Relaxed structures: BiSb3SeTe5

In a sheet of BiSb3SeTe5, one Sb atom in 6 (site 2 of 3) was replaced by Mg or Pb. All runs used one cell of 20 atoms, in which the atoms and the in-plane lattice relaxed.

A sheet of BiSb3SeTe5, relaxed in r2SCAN (VASP):
20
Lattice="7.417 4.279 0 -7.417 4.279 0 0 0 20.5042" pbc="T T F"
Te 1.321 2.139 6.48
Te 1.321 6.418 6.48
Se -2.552 4.279 6.741
Se 4.865 4.279 6.741
Sb -4.857 4.279 8.118
Sb 2.56 4.279 8.118
Bi -1.284 2.139 8.3
Bi -1.284 6.418 8.3
Te 3.68 2.139 10.273
Te -7.411 4.279 10.28
Te 0.006 4.279 10.28
Te 3.68 6.418 10.273
Sb -2.451 4.279 12.174
Sb 4.966 4.279 12.174
Sb 1.215 2.139 12.39
Sb 1.215 6.418 12.39
Te -1.256 2.139 13.961
Te -4.947 4.279 14.007
Te 2.47 4.279 14.007
Te -1.256 6.418 13.961

Mg substituting for Sb (site 2 of 3) in a sheet of BiSb3SeTe5, 1 in 6, relaxed in r2SCAN (VASP):
20
Lattice="7.3955 4.2512 0 -7.3955 4.2512 0 0 0 20.5042" pbc="T T F"
Te 1.352 2.167 6.527
Te 1.352 6.335 6.527
Se -2.566 4.251 6.722
Se 4.786 4.251 6.775
Sb -4.832 4.251 8.195
Sb 2.543 4.251 8.243
Bi -1.289 2.143 8.276
Bi -1.289 6.36 8.276
Te 0.001 0 10.286
Te -3.678 2.214 10.277
Te -0.088 4.251 10.291
Te -3.678 6.288 10.277
Mg -2.44 4.251 12.193
Sb 1.199 2.108 12.35
Sb 4.984 4.251 12.261
Sb 1.199 6.395 12.35
Te -1.263 2.159 13.874
Te -4.875 4.251 13.871
Te -1.263 6.344 13.874
Te 2.451 4.251 14.002

Mg substituting for Sb (site 2 of 3) in a sheet of BiSb3SeTe5, 1 in 6, relaxed in PBEsol (VASP):
20
Lattice="7.3041 4.1954 0 -7.3041 4.1954 0 0 0 20.5042" pbc="T T F"
Te 1.339 2.141 6.562
Te 1.339 6.25 6.562
Se -2.548 4.195 6.719
Se 4.716 4.195 6.779
Bi -1.273 2.114 8.245
Bi -1.273 6.277 8.245
Sb -4.802 4.195 8.264
Sb 2.494 4.195 8.338
Te -3.63 2.18 10.289
Te -7.298 4.195 10.272
Te -0.072 4.195 10.287
Te -3.63 6.211 10.289
Mg -2.406 4.195 12.206
Sb 1.191 2.076 12.287
Sb 4.91 4.195 12.269
Sb 1.191 6.315 12.287
Te -4.808 4.195 13.847
Te -1.238 2.137 13.867
Te -1.238 6.254 13.867
Te 2.426 4.195 13.97

Pb substituting for Sb (site 2 of 3) in a sheet of BiSb3SeTe5, 1 in 6, relaxed in r2SCAN (VASP):
20
Lattice="7.4353 4.2824 0 -7.4353 4.2824 0 0 0 20.5042" pbc="T T F"
Te 1.341 2.105 6.476
Te 1.341 6.46 6.476
Se -2.579 4.282 6.741
Se 4.89 4.282 6.726
Sb 2.558 4.282 8.132
Sb -4.865 4.282 8.157
Bi -1.296 2.138 8.27
Bi -1.296 6.427 8.27
Te 3.677 2.192 10.199
Te 0.065 4.282 10.215
Te 3.677 6.373 10.199
Te 0 0 10.294
Pb -2.472 4.282 12.219
Sb 5.012 4.282 12.259
Sb 1.194 2.122 12.382
Sb 1.194 6.443 12.382
Te -1.204 2.056 14.013
Te -5.058 4.282 14.033
Te 2.462 4.282 13.995
Te -1.204 6.508 14.013

Pb substituting for Sb (site 2 of 3) in a sheet of BiSb3SeTe5, 1 in 6, relaxed in PBEsol (VASP):
20
Lattice="7.3335 4.2272 0 -7.3335 4.2272 0 0 0 20.5042" pbc="T T F"
Te 1.319 2.074 6.518
Te 1.319 6.38 6.518
Se -2.554 4.227 6.749
Se 4.82 4.227 6.729
Bi -1.271 2.112 8.239
Sb 2.498 4.227 8.206
Bi -1.271 6.342 8.239
Sb -4.822 4.227 8.263
Te 3.631 2.163 10.227
Te 0.063 4.227 10.223
Te 3.631 6.292 10.227
Te -7.323 4.227 10.276
Pb -2.442 4.227 12.249
Sb 1.193 2.097 12.289
Sb 4.926 4.227 12.268
Sb 1.193 6.357 12.289
Te -1.172 2.03 13.995
Te -4.998 4.227 13.994
Te 2.434 4.227 13.953
Te -1.172 6.424 13.995
